Relaxed structures: CsCuSe

In CsCuSe, a fraction x of the Se atoms was replaced by Te. Every composition used one cell of 12 atoms with 4 of these sites, and the atoms and the lattice relaxed.

CsCuSe (P21/m), relaxed in HSE06 (our DFT code):
{"group": "P2_1/m", "cell": {"a": 5.524, "b": 5.265, "c": 8.277, "beta": 109.49}, "sites": [["Cs", "2e", 0.3544, 0.25, 0.7084], ["Cu", "2a", 0, 0, 0], ["Se", "2e", 0.1191, 0.25, 0.2386]]}

CsCuSe (started in P21/m), relaxed in PBEsol (our DFT code):
{"group": "Cmcm", "cell": {"a": 5.444, "b": 15.265, "c": 5.089}, "sites": [["Cs", "4c", 0, 0.3575, 0.25], ["Cu", "4a", 0, 0, 0], ["Se", "4c", 0, 0.1222, 0.25]]}

CsCuSe (started in P21/m), relaxed in r2SCAN (our DFT code):
{"group": "Cmcm", "cell": {"a": 5.538, "b": 15.483, "c": 5.143}, "sites": [["Cs", "4c", 0, 0.357, 0.75], ["Cu", "4a", 0, 0, 0], ["Se", "4c", 0, 0.1207, 0.75]]}

CsCuSe (P21/m), relaxed in LDA (CP2K):
{"group": "P2_1/m", "cell": {"a": 5.343, "b": 5.04, "c": 7.948, "beta": 109.63}, "sites": [["Cs", "2e", 0.3604, 0.75, 0.7206], ["Cu", "2a", 0, 0, 0], ["Se", "2e", 0.1251, 0.75, 0.2504]]}

Cs4Cu4TeSe3 (Cm), relaxed in PBEsol (our DFT code):
{"group": "Cm", "cell": {"a": 11.097, "b": 10.241, "c": 8.213, "beta": 109.74}, "sites": [["Cs", "2a", 0.0517, 0.5, 0.7084], ["Cs", "2a", 0.0608, 0, 0.7417], ["Cs", "4b", 0.1969, 0.2505, 0.2875], ["Cu", "4b", 0.3706, 0.3745, 0.9909], ["Cu", "4b", 0.376, 0.1253, 0.9966], ["Se", "2a", 0.4346, 0, 0.2371], ["Se", "4b", 0.3131, 0.2476, 0.7526], ["Te", "2a", 0.4396, 0.5, 0.2578]]}

Cs4Cu4TeSe3 (Cm), relaxed in r2SCAN (our DFT code):
{"group": "Cm", "cell": {"a": 11.297, "b": 10.364, "c": 8.332, "beta": 109.8}, "sites": [["Cs", "2a", 0.0513, 0.5, 0.7068], ["Cs", "2a", 0.0609, 0, 0.7421], ["Cs", "4b", 0.1971, 0.2505, 0.2884], ["Cu", "4b", 0.3705, 0.3743, 0.9913], ["Cu", "4b", 0.3761, 0.1254, 0.9961], ["Se", "2a", 0.4337, 0, 0.2334], ["Se", "4b", 0.3139, 0.248, 0.7556], ["Te", "2a", 0.4389, 0.5, 0.255]]}

Cs2Cu2TeSe (Pm), relaxed in HSE06 (our DFT code):
{"group": "Pm", "cell": {"a": 5.691, "b": 5.355, "c": 8.546, "beta": 109.45}, "sites": [["Cs", "1a", 0.6375, 0, 0.2747], ["Cs", "1b", 0.3493, 0.5, 0.699], ["Cu", "2c", 0.0061, 0.2538, 0.0122], ["Se", "1b", 0.122, 0.5, 0.2435], ["Te", "1a", 0.879, 0, 0.7585]]}

Cs2Cu2TeSe (Pm), relaxed in PBEsol (our DFT code):
{"group": "Pm", "cell": {"a": 5.63, "b": 5.149, "c": 8.347, "beta": 109.71}, "sites": [["Cs", "1a", 0.6333, 0, 0.2665], ["Cs", "1b", 0.3536, 0.5, 0.7073], ["Cu", "2c", 0.0064, 0.2518, 0.0127], ["Se", "1b", 0.125, 0.5, 0.2499], ["Te", "1a", 0.8753, 0, 0.7509]]}

Cs2Cu2TeSe (Pm), relaxed in r2SCAN (our DFT code):
{"group": "Pm", "cell": {"a": 5.733, "b": 5.219, "c": 8.469, "beta": 109.78}, "sites": [["Cs", "1a", 0.6334, 0, 0.2668], ["Cs", "1b", 0.3531, 0.5, 0.7062], ["Cu", "2c", 0.0064, 0.2524, 0.0128], ["Se", "1b", 0.1236, 0.5, 0.247], ["Te", "1a", 0.8771, 0, 0.7544]]}

Cs2Cu2TeSe (Pm), relaxed in LDA (CP2K):
{"group": "Pm", "cell": {"a": 5.534, "b": 5.099, "c": 8.185, "beta": 109.76}, "sites": [["Cs", "1a", 0.3565, 0, 0.7138], ["Cs", "1b", 0.63, 0.5, 0.2597], ["Cu", "2c", 0.0068, 0.2488, 0.0133], ["Se", "1a", 0.1283, 0, 0.256], ["Te", "1b", 0.8715, 0.5, 0.7439]]}

Cs4Cu4Te3Se (Cm), relaxed in PBEsol (our DFT code):
{"group": "Cm", "cell": {"a": 11.426, "b": 10.346, "c": 8.451, "beta": 109.8}, "sites": [["Cs", "2a", 0.4403, 0.5, 0.2613], ["Cs", "2a", 0.4505, 0, 0.3016], ["Cs", "4b", 0.308, 0.2486, 0.7322], ["Cu", "4b", 0.1219, 0.3755, 0.9921], ["Cu", "4b", 0.125, 0.1245, 0.9949], ["Se", "2a", 0.0655, 0.5, 0.7587], ["Te", "2a", 0.0575, 0, 0.7351], ["Te", "4b", 0.1881, 0.2509, 0.2524]]}

CsCuTe (P21/m), relaxed in HSE06 (our DFT code):
{"group": "P2_1/m", "cell": {"a": 5.83, "b": 5.427, "c": 8.815, "beta": 109.31}, "sites": [["Cs", "2e", 0.359, 0.25, 0.7175], ["Cu", "2a", 0, 0, 0], ["Te", "2e", 0.123, 0.25, 0.2465]]}

CsCuTe (P21/m), relaxed in PBEsol (our DFT code):
{"group": "P2_1/m", "cell": {"a": 5.782, "b": 5.199, "c": 8.574, "beta": 109.7}, "sites": [["Cs", "2e", 0.3641, 0.75, 0.7283], ["Cu", "2a", 0, 0, 0], ["Te", "2e", 0.1276, 0.75, 0.255]]}

CsCuTe (P21/m), relaxed in r2SCAN (our DFT code):
{"group": "P2_1/m", "cell": {"a": 5.889, "b": 5.283, "c": 8.702, "beta": 109.77}, "sites": [["Cs", "2e", 0.3639, 0.75, 0.7279], ["Cu", "2a", 0, 0, 0], ["Te", "2e", 0.1259, 0.75, 0.2516]]}

CsCuTe (started in P21/m), relaxed in LDA (CP2K):
{"group": "Cmcm", "cell": {"a": 5.687, "b": 15.807, "c": 5.145}, "sites": [["Cs", "4c", 0, 0.3683, 0.75], ["Cu", "4a", 0, 0, 0], ["Te", "4c", 0, 0.1312, 0.75]]}
